Relaxed structures: Hf2ZrTiSe8

One point defect at a time was put into Hf2ZrTiSe8: Se vacancy (site 6 of 8); Se vacancy (site 8 of 8). The perfect cell has 24 atoms. Its lattice was held, and the atoms relaxed.

Hf2ZrTiSe8 (P1), relaxed in r2SCAN+D3(BJ):
24
Lattice="-1.5841 -3.7147 6.2309 1.5841 -3.7147 -6.2309 12.7085 1.8574 -0.0811" pbc="T T T"
Ti 7.542 -3.714 -4.712
Se 12.231 -1.857 -4.604
Se 8.739 -1.857 -3.366
Se 5.548 -3.715 -3.072
Hf 0.798 -1.858 -3.115
Se 2.069 -3.714 -1.698
Hf 6.751 -1.858 -1.597
Se 11.432 -3.714 -1.532
Se 11.432 0.001 -1.532
Se 7.954 -3.715 -0.124
Zr 12.703 -1.859 -0.084
Se 7.954 0 -0.124
Se 4.761 -5.572 0.17
Se 4.761 -1.857 0.17
Se 1.269 -5.571 1.44
Se 1.269 -1.857 1.44
Ti 5.958 -3.714 1.519
Se 10.647 -1.857 1.627
Se 7.154 -1.857 2.865
Hf -0.786 -1.858 3.116
Se 3.964 -3.715 3.159
Se 0.485 -3.714 4.533
Hf 5.166 -1.858 4.634
Zr 11.119 -1.859 6.147

Hf2ZrTiSe8 (started in P1), relaxed in rVV10 (doubtful: it relaxed to a cell whose proportions differ from the given one's by over 8%):
{"group": "Cm", "cell": {"a": 25.455, "b": 3.756, "c": 6.5, "beta": 104.77}, "sites": [["Hf", "2a", 0.0003, 0.5, 0.5003], ["Hf", "2a", 0.25, 0.5, 0.7503], ["Se", "2a", 0.0656, 0.5, 0.2332], ["Se", "2a", 0.0658, 0, 0.7308], ["Se", "2a", 0.1866, 0, 0.5106], ["Se", "2a", 0.1881, 0.5, 0.0309], ["Se", "2a", 0.3118, 0.5, 0.4691], ["Se", "2a", 0.3135, 0, 0.9894], ["Se", "2a", 0.4339, 0, 0.7644], ["Se", "2a", 0.4347, 0.5, 0.2711], ["Ti", "2a", 0.25, 0, 0.2503], ["Zr", "2a", 0.4996, 0.5, 0.9995]]}

A neutral Se vacancy (site 6 of 8) in Hf2ZrTiSe8 (P1), 24-atom cell, relaxed in r2SCAN+D3(BJ):
23
Lattice="-1.5841 -3.7147 6.2309 1.5841 -3.7147 -6.2309 12.7085 1.8574 -0.0811" pbc="T T T"
Se 12.23 -1.851 -4.604
Se 8.49 -1.857 -3.587
Se 5.534 -3.797 -3.051
Hf 0.815 -1.859 -3.113
Se 2.081 -3.722 -1.7
Hf 6.676 -1.858 -1.662
Se 11.436 -3.704 -1.526
Se 11.447 -0.01 -1.531
Se 7.843 -3.717 -0.117
Se 7.845 0.001 -0.117
Zr 0.016 -3.714 0.002
Se 4.696 -1.857 0.13
Se 1.289 -5.576 1.44
Se 1.271 -1.852 1.443
Ti 6.015 -3.392 1.641
Se 10.657 -1.863 1.621
Ti 6.017 -0.324 1.641
Se 7.418 -1.859 3.026
Hf -0.791 -1.855 3.112
Se 3.948 -3.633 3.181
Se 0.487 -3.707 4.533
Hf 5.354 -1.858 4.5
Zr 11.117 -1.858 6.146

A neutral Se vacancy (site 6 of 8) in Hf2ZrTiSe8 (P1), 24-atom cell, relaxed in rVV10 (doubtful: it relaxed to a cell whose proportions differ from the given one's by over 8%):
23
Lattice="-1.6013 -3.7565 6.2993 1.6013 -3.7565 -6.2993 12.7268 1.8782 -0.1123" pbc="T T T"
Se 12.231 -1.87 -4.691
Se 8.549 -1.878 -3.631
Se 5.521 -3.832 -3.107
Hf 0.83 -1.879 -3.148
Se 2.119 -3.766 -1.715
Hf 6.684 -1.878 -1.685
Se 11.425 -3.743 -1.577
Se 11.439 -0.012 -1.583
Se 7.882 -3.758 -0.128
Se 7.885 0 -0.129
Zr 0.02 -3.755 0.001
Se 4.673 -1.877 0.124
Se 1.317 -5.64 1.452
Se 1.296 -1.872 1.456
Ti 6.014 -3.452 1.646
Se 10.643 -1.886 1.6
Ti 6.016 -0.305 1.646
Se 7.429 -1.879 3.033
Hf 11.926 0.002 3.031
Se 3.918 -3.681 3.193
Hf 5.343 -1.879 4.543
Se 0.506 -3.747 4.587
Zr 11.115 -1.879 6.18

A neutral Se vacancy (site 8 of 8) in Hf2ZrTiSe8 (P1), 24-atom cell, relaxed in r2SCAN+D3(BJ):
23
Lattice="-1.5841 -3.7147 6.2309 1.5841 -3.7147 -6.2309 12.7085 1.8574 -0.0811" pbc="T T T"
Zr 14.289 -1.857 -6.305
Se 12.233 -1.85 -4.589
Se 8.55 -1.95 -3.392
Hf 0.795 -5.573 -3.102
Hf 0.815 -1.857 -3.098
Se 2.083 -3.719 -1.692
Se 11.437 -3.709 -1.516
Se 11.447 -0.006 -1.524
Hf 6.822 -1.676 -1.445
Se 7.881 -3.714 -0.185
Se 8.236 0 -0.102
Zr 0.016 -3.716 0.014
Se 4.729 -5.562 0.108
Se 4.728 -1.867 0.109
Ti 6.076 0 1.219
Se 1.288 -5.579 1.457
Ti 5.866 -3.715 1.524
Se 1.279 -1.851 1.46
Se 10.657 -1.865 1.637
Se 6.968 -1.765 2.839
Se 3.938 -3.714 3.209
Se 0.488 -3.711 4.544
Hf 5.24 -2.038 4.786

A neutral Se vacancy (site 8 of 8) in Hf2ZrTiSe8 (P1), 24-atom cell, relaxed in rVV10 (doubtful: it relaxed to a cell whose proportions differ from the given one's by over 8%):
23
Lattice="-1.6013 -3.7565 6.2993 1.6013 -3.7565 -6.2993 12.7268 1.8782 -0.1123" pbc="T T T"
Zr 14.319 -1.878 -6.409
Se 12.223 -1.875 -4.68
Se 8.671 -1.942 -3.429
Hf 0.801 -5.636 -3.138
Hf 0.811 -1.878 -3.137
Se 2.115 -3.758 -1.711
Se 11.424 -3.75 -1.567
Se 11.427 -0.007 -1.573
Hf 6.816 -1.776 -1.542
Se 7.953 -3.756 -0.179
Se 8.137 0 -0.144
Zr 0.016 -3.757 0.012
Se 4.725 -5.644 0.11
Se 4.724 -1.868 0.111
Ti 6.051 0 1.325
Se 1.305 -5.644 1.473
Ti 5.911 -3.756 1.535
Se 1.301 -1.869 1.474
Se 10.632 -1.882 1.614
Se 7.071 -1.814 2.871
Se 3.912 -3.756 3.219
Se 0.498 -3.756 4.595
Hf 5.217 -1.98 4.758
